Relaxed structures: InGaPAs

In strained InGaPAs, one Ga atom in 8 was replaced by Al or Zn. All runs used one cell of 32 atoms, in which the atoms and the lattice normal to the strained plane relaxed.

InGaPAs (Pmm2), under -1% of biaxial strain in the (100) plane ({100} on the underlying tetragonal axes), relaxed in PBE (VASP):
{"group": "Pmm2", "cell": {"a": 4.097, "b": 4.135, "c": 5.821}, "sites": [["As", "1b", 0, 0.5, 0.7696], ["Ga", "1d", 0.5, 0.5, 0.0092], ["In", "1a", 0, 0, 0.4918], ["P", "1c", 0.5, 0, 0.2293]]}

Al substituting for Ga in InGaPAs (Pmm2), under -1% of biaxial strain in the (100) plane ({100} on the underlying tetragonal axes), 1 in 8, relaxed in PBE (VASP):
{"group": "Fmm2", "cell": {"a": 16.387, "b": 16.538, "c": 11.643}, "sites": [["Al", "4a", 0, 0, 0.2446], ["As", "8d", 0.1244, 0, 0.3644], ["As", "8d", 0.1249, 0, 0.8653], ["As", "16e", 0.125, 0.25, 0.8653], ["Ga", "4a", 0, 0, 0.7454], ["Ga", "8b", 0.25, 0.25, 0.2453], ["Ga", "8c", 0, 0.2497, 0.7455], ["Ga", "8d", 0.25, 0, 0.2457], ["In", "16e", 0.1249, 0.125, 0.0043], ["In", "16e", 0.125, 0.1248, 0.5039], ["P", "8c", 0, 0.1248, 0.1361], ["P", "8c", 0, 0.1249, 0.6352], ["P", "16e", 0.2499, 0.125, 0.6353]]}

Zn substituting for Ga in InGaPAs (Pmm2), under -1% of biaxial strain in the (100) plane ({100} on the underlying tetragonal axes), 1 in 8, relaxed in PBE (VASP):
{"group": "Fmm2", "cell": {"a": 16.387, "b": 16.516, "c": 11.643}, "sites": [["As", "8d", 0.1235, 0, 0.363], ["As", "8d", 0.1243, 0, 0.8668], ["As", "16e", 0.1248, 0.2496, 0.3649], ["Ga", "4a", 0, 0, 0.7454], ["Ga", "8b", 0.25, 0.25, 0.2454], ["Ga", "8c", 0, 0.2496, 0.7431], ["Ga", "8d", 0.2497, 0, 0.2484], ["In", "16e", 0.124, 0.126, 0.0056], ["In", "16e", 0.1257, 0.1233, 0.5033], ["P", "8c", 0, 0.1241, 0.6343], ["P", "8c", 0, 0.1261, 0.1364], ["P", "16e", 0.2499, 0.1248, 0.1359], ["Zn", "4a", 0, 0, 0.2409]]}
